Relaxed structures: Sc3CoNi2

In Sc3CoNi2, a fraction x of the Ni atoms was replaced by Pt. Every composition used one cell of 12 atoms with 4 of these sites, and the atoms and the lattice relaxed.

Sc3CoNi2 (P4/mmm), spin-polarized, relaxed in BEEF-vdW (VASP):
{"group": "P4/mmm", "cell": {"a": 3.163, "c": 9.47}, "sites": [["Co", "1d", 0.5, 0.5, 0.5], ["Ni", "2h", 0.5, 0.5, 0.1663], ["Sc", "1a", 0, 0, 0], ["Sc", "2g", 0, 0, 0.3366]]}

Sc3CoNi2 (P4/mmm), spin-polarized, relaxed in HSE06 (our DFT code) (doubtful):
{"group": "P4/mmm", "cell": {"a": 3.187, "c": 9.592}, "sites": [["Co", "1d", 0.5, 0.5, 0.5], ["Ni", "2h", 0.5, 0.5, 0.1627], ["Sc", "1a", 0, 0, 0], ["Sc", "2g", 0, 0, 0.3377]]}

Sc3CoNi2 (P4/mmm), spin-polarized, relaxed in HISS (our DFT code) (doubtful):
{"group": "P4/mmm", "cell": {"a": 3.201, "c": 9.712}, "sites": [["Co", "1d", 0.5, 0.5, 0.5], ["Ni", "2h", 0.5, 0.5, 0.1639], ["Sc", "1a", 0, 0, 0], ["Sc", "2g", 0, 0, 0.3385]]}

Sc6Co2Ni3Pt (I4mm), spin-polarized, relaxed in r2SCAN (our DFT code) (doubtful):
{"group": "I4mm", "cell": {"a": 4.522, "c": 18.786}, "sites": [["Co", "2a", 0, 0, 0.2511], ["Co", "2a", 0, 0, 0.7506], ["Ni", "2a", 0, 0, 0.4183], ["Ni", "2a", 0, 0, 0.5811], ["Ni", "2a", 0, 0, 0.9167], ["Pt", "2a", 0, 0, 0.0823], ["Sc", "4b", 0, 0.5, 0.1694], ["Sc", "4b", 0, 0.5, 0.3328], ["Sc", "4b", 0, 0.5, 0.4977]]}

Sc6Co2Ni3Pt (I4mm), spin-polarized, relaxed in HISS (our DFT code) (doubtful):
{"group": "I4mm", "cell": {"a": 4.561, "c": 19.39}, "sites": [["Co", "2a", 0, 0, 0.2503], ["Co", "2a", 0, 0, 0.7497], ["Ni", "2a", 0, 0, 0.4183], ["Ni", "2a", 0, 0, 0.5824], ["Ni", "2a", 0, 0, 0.9173], ["Pt", "2a", 0, 0, 0.0816], ["Sc", "4b", 0, 0.5, 0.0004], ["Sc", "4b", 0, 0.5, 0.1693], ["Sc", "4b", 0, 0.5, 0.3305]]}

Sc3CoNiPt (I4/mmm), spin-polarized, relaxed in BEEF-vdW (VASP):
{"group": "I4/mmm", "cell": {"a": 4.556, "c": 19.207}, "sites": [["Co", "2a", 0, 0, 0], ["Co", "2b", 0, 0, 0.5], ["Ni", "4e", 0, 0, 0.1647], ["Pt", "4e", 0, 0, 0.3331], ["Sc", "4d", 0, 0.5, 0.25], ["Sc", "8g", 0, 0.5, 0.0796]]}

Sc3CoNiPt (I4/mmm), spin-polarized, relaxed in r2SCAN (our DFT code) (doubtful):
{"group": "I4/mmm", "cell": {"a": 4.562, "c": 18.894}, "sites": [["Co", "2a", 0, 0, 0], ["Co", "2b", 0, 0, 0.5], ["Ni", "4e", 0, 0, 0.1667], ["Pt", "4e", 0, 0, 0.3323], ["Sc", "4d", 0, 0.5, 0.25], ["Sc", "8g", 0, 0.5, 0.0809]]}

Sc3CoNiPt (I4/mmm), spin-polarized, relaxed in HSE06 (our DFT code) (doubtful):
{"group": "I4/mmm", "cell": {"a": 4.575, "c": 19.277}, "sites": [["Co", "2a", 0, 0, 0], ["Co", "2b", 0, 0, 0.5], ["Ni", "4e", 0, 0, 0.1668], ["Pt", "4e", 0, 0, 0.3312], ["Sc", "4d", 0, 0.5, 0.25], ["Sc", "8g", 0, 0.5, 0.0806]]}

Sc3CoNiPt (I4/mmm), spin-polarized, relaxed in HISS (our DFT code) (doubtful):
{"group": "I4/mmm", "cell": {"a": 4.583, "c": 19.368}, "sites": [["Co", "2a", 0, 0, 0], ["Co", "2b", 0, 0, 0.5], ["Ni", "4e", 0, 0, 0.1666], ["Pt", "4e", 0, 0, 0.331], ["Sc", "4d", 0, 0.5, 0.25], ["Sc", "8g", 0, 0.5, 0.0808]]}

Sc6Co2NiPt3 (I4mm), spin-polarized, relaxed in r2SCAN (our DFT code) (doubtful):
{"group": "I4mm", "cell": {"a": 4.599, "c": 18.994}, "sites": [["Co", "2a", 0, 0, 0.2506], ["Co", "2a", 0, 0, 0.7501], ["Ni", "2a", 0, 0, 0.4177], ["Pt", "2a", 0, 0, 0.0854], ["Pt", "2a", 0, 0, 0.5807], ["Pt", "2a", 0, 0, 0.9159], ["Sc", "4b", 0, 0.5, 0.1704], ["Sc", "4b", 0, 0.5, 0.3311], ["Sc", "4b", 0, 0.5, 0.4983]]}

Sc6Co2NiPt3 (I4mm), spin-polarized, relaxed in HISS (our DFT code) (doubtful):
{"group": "I4mm", "cell": {"a": 4.612, "c": 19.324}, "sites": [["Co", "2a", 0, 0, 0.2501], ["Co", "2a", 0, 0, 0.7496], ["Ni", "2a", 0, 0, 0.4176], ["Pt", "2a", 0, 0, 0.0847], ["Pt", "2a", 0, 0, 0.5798], ["Pt", "2a", 0, 0, 0.9179], ["Sc", "4b", 0, 0.5, 0.1694], ["Sc", "4b", 0, 0.5, 0.3312], ["Sc", "4b", 0, 0.5, 0.4995]]}

Sc3CoPt2 (P4/mmm), spin-polarized, relaxed in PBEsol (our DFT code):
{"group": "P4/mmm", "cell": {"a": 3.209, "c": 9.599}, "sites": [["Co", "1d", 0.5, 0.5, 0.5], ["Pt", "2h", 0.5, 0.5, 0.1706], ["Sc", "1a", 0, 0, 0], ["Sc", "2g", 0, 0, 0.3438]]}

Sc3CoPt2 (P4/mmm), spin-polarized, relaxed in BEEF-vdW (VASP):
{"group": "P4/mmm", "cell": {"a": 3.293, "c": 9.602}, "sites": [["Co", "1d", 0.5, 0.5, 0.5], ["Pt", "2h", 0.5, 0.5, 0.1693], ["Sc", "1a", 0, 0, 0], ["Sc", "2g", 0, 0, 0.342]]}

Sc3CoPt2 (P4/mmm), spin-polarized, relaxed in HSE06 (our DFT code) (doubtful):
{"group": "P4/mmm", "cell": {"a": 3.288, "c": 9.6}, "sites": [["Co", "1d", 0.5, 0.5, 0.5], ["Pt", "2h", 0.5, 0.5, 0.1658], ["Sc", "1a", 0, 0, 0], ["Sc", "2g", 0, 0, 0.3381]]}

Sc3CoPt2 (P4/mmm), spin-polarized, relaxed in HISS (our DFT code):
{"group": "P4/mmm", "cell": {"a": 3.284, "c": 9.627}, "sites": [["Co", "1d", 0.5, 0.5, 0.5], ["Pt", "2h", 0.5, 0.5, 0.1651], ["Sc", "1a", 0, 0, 0], ["Sc", "2g", 0, 0, 0.3377]]}
